In2WO6 (Cmmm)

In2WO6 was built from Ga2WO6 (P42/mnm) by rearranging the Ga and W atoms into a pattern of space group Cmmm, then replacing Ga by In.

How was it computed?
The geometry is from PBEsol (VASP, 520 eV cutoff) under symmetry constraints. Single-point runs followed with the hybrid HSE06@PBE (GPAW). Values from the machine-learned potential PET-OMat-S follow a separate relaxation.

Computing times, on virtual CPUs of a shared server
Method | k-points | One run
PBEsol (VASP) | 4×4×2 | not given
r2SCAN (VASP) | 4×4×2 | not given
HSE06@PBE (GPAW) | 3×3×1 | 2.7 min on 4 CPUs
PET-OMat-S | n/a | under 1 s on 1 CPU
One run is the wall time to compute the 18-atom cell from scratch, at fixed geometry with those k-points, plus any analysis of its bands, orbitals and charges, which differs between methods.

Spin-orbit coupling is left out of the properties listed below, though the crystal holds W.

What does the calculation predict?
Band gap (eV): PBEsol gives 2.22, HSE06@PBE gives 4.09
Formation energy (eV/atom): PBEsol gives −1.882
Volume per atom (Å³): PBEsol gives 12.53, PET-OMat-S gives 13.06
Harmonic-mean hole mass (m_e): PBEsol gives 1.95

In PBEsol the gap is direct; the valence edge is mainly O p; the conduction edge is mainly W d and In s.

What is known of its stability?
At 0 K, PET-OMat-S finds it unstable, with imaginary vibration at the zone centre (down to 93i cm⁻¹).

Where are the atoms?
The crystal is orthorhombic (Cmmm). Its primitive cell in extended XYZ format, in Å:
18
Lattice="4.8363 -0.1072 0 -0.1072 4.8363 0 0 0 9.6455" pbc="T T T"
O 3.304 3.304 1.55
O 3.363 3.363 7.922
O 3.363 3.363 4.824
O 3.89 0.823 9.277
O 3.89 0.823 3.469
O 3.955 0.758 6.373
O 0.823 3.89 3.469
O 0.758 3.955 6.373
O 0.823 3.89 9.277
O 1.35 1.35 4.824
O 1.409 1.409 1.55
O 1.35 1.35 7.922
In 2.357 2.357 3.18
In 2.357 2.357 6.373
In 4.721 4.721 1.55
In 2.357 2.357 9.566
W 4.721 4.721 7.979
W 4.721 4.721 4.767